Relaxed structures: MoN

The outermost plane of Mo on both faces of a (11-20) film of MoN was replaced by Ti, Nb or W. The film has 12 atoms in its cell. They relaxed, at the in-plane lattice that an earlier step gave it.

A (11-20) film of MoN, about 9 Å thick, relaxed in PBE (Quantum ESPRESSO):
12
Lattice="4.9768 0 0 0 2.8518 0 0 0 20.1834" pbc="T T F"
N 4.129 1.426 6.566
Mo 2.616 0 6.687
Mo 4.942 0 7.876
N 1.609 1.426 7.904
Mo 2.47 0 9.366
N 4.142 1.426 9.395
Mo 4.958 0 10.818
N 1.653 1.426 10.788
Mo 2.454 0 12.307
N 4.097 1.426 12.279
Mo 0.128 0 13.496
N 1.64 1.426 13.618

A (11-20) film of MoN, about 9 Å thick, with Ti for the outermost Mo, spin-polarized, relaxed in PBE (Quantum ESPRESSO):
12
Lattice="4.9768 0 0 0 2.8518 0 0 0 20.0657" pbc="T T F"
Ti 2.65 0 6.575
N 4.074 1.426 6.594
N 1.639 1.426 7.821
Mo 4.964 0 7.872
Mo 2.465 0 9.329
N 4.115 1.426 9.349
Mo 4.954 0 10.736
N 1.627 1.426 10.717
Mo 2.476 0 12.194
N 4.128 1.426 12.244
Ti 0.161 0 13.491
N 1.585 1.426 13.472

A (11-20) film of MoN, about 9 Å thick, with Nb for the outermost Mo, relaxed in PBE (Quantum ESPRESSO):
12
Lattice="4.9768 0 0 0 2.8518 0 0 0 20.0657" pbc="T T F"
Nb 2.596 0 6.507
N 4.108 1.426 6.546
Mo 4.961 0 7.855
N 1.631 1.426 7.853
Mo 2.477 0 9.318
N 4.135 1.426 9.338
Mo 4.966 0 10.747
N 1.646 1.426 10.728
Mo 2.473 0 12.211
N 4.119 1.426 12.213
N 1.619 1.426 13.519
Nb 0.107 0 13.559

A (11-20) film of MoN, about 9 Å thick, with W for the outermost Mo, relaxed in PBE (Quantum ESPRESSO):
12
Lattice="4.9768 0 0 0 2.8518 0 0 0 20.0657" pbc="T T F"
N 4.099 1.426 6.494
W 2.603 0 6.605
Mo 4.951 0 7.818
N 1.616 1.426 7.826
Mo 2.483 0 9.314
N 4.154 1.426 9.332
N 1.666 1.426 10.734
Mo 4.972 0 10.752
Mo 2.463 0 12.248
N 4.105 1.426 12.239
W 0.115 0 13.461
N 1.611 1.426 13.572
